Relaxed structures: Ge5Se6

One point defect at a time was put into Ge5Se6: Ge vacancy (site 1 of 3); Ge vacancy (site 3 of 3). The perfect cell has 33 atoms. Its lattice was held, and the atoms relaxed.

A neutral Ge vacancy (site 1 of 3) in Ge5Se6 (C2/m), 33-atom cell, relaxed in PBEsol (GPAW):
{"group": "C2/m", "cell": {"a": 12.787, "b": 11.519, "c": 10.853, "beta": 115.81}, "sites": [["Ge", "4g", 0, 0.3222, 0], ["Ge", "4h", 0, 0.3348, 0.5], ["Ge", "4i", 0.1678, 0.5, 0.3357], ["Ge", "8j", 0.16, 0.1662, 0.3296], ["Ge", "8j", 0.1732, 0.1639, 0.834], ["Se", "4i", 0.0032, 0, 0.2315], ["Se", "4i", 0.1643, 0.5, 0.5813], ["Se", "4i", 0.1695, 0.5, 0.0848], ["Se", "8j", 0.0006, 0.3298, 0.2504], ["Se", "8j", 0.167, 0.1666, 0.5832], ["Se", "8j", 0.1673, 0.1746, 0.0838]]}

A neutral Ge vacancy (site 3 of 3) in Ge5Se6 (C2/m), 33-atom cell, relaxed in PBEsol (GPAW):
32
Lattice="1.1149 -5.7597 6.2956 1.1149 5.7597 6.2956 -8.7967 0 6.3569" pbc="T T T"
Ge -1.021 -1.94 3.235
Ge -1.092 1.856 3.167
Se -0.016 -3.814 4.75
Se 0 -0.013 4.715
Se 0.015 3.828 4.732
Ge -2.189 -3.782 6.316
Ge -2.189 0.002 6.316
Ge -2.189 3.793 6.316
Ge -8.736 -0.048 6.423
Se -1.082 -5.741 7.879
Se -4.361 -3.814 7.882
Se -1.07 -1.926 7.887
Se -4.378 -0.013 7.917
Se -1.088 1.943 7.881
Se -4.393 3.828 7.9
Ge -3.357 -1.94 9.397
Ge -3.286 1.856 9.465
Se -2.175 -3.817 11.046
Se -2.181 0.018 11.048
Se -2.193 3.833 11.041
Se -5.483 -1.917 11.08
Se -5.468 1.937 11.079
Se -5.52 5.734 11.109
Ge -4.397 -3.737 12.613
Ge -4.438 -0.048 12.566
Ge -4.392 3.779 12.604
Ge -7.668 -1.98 12.681
Ge -7.663 2.023 12.672
Se -6.591 -3.823 14.206
Se -6.54 -0.026 14.176
Se -6.577 3.842 14.204
Ge -5.472 -1.737 15.79
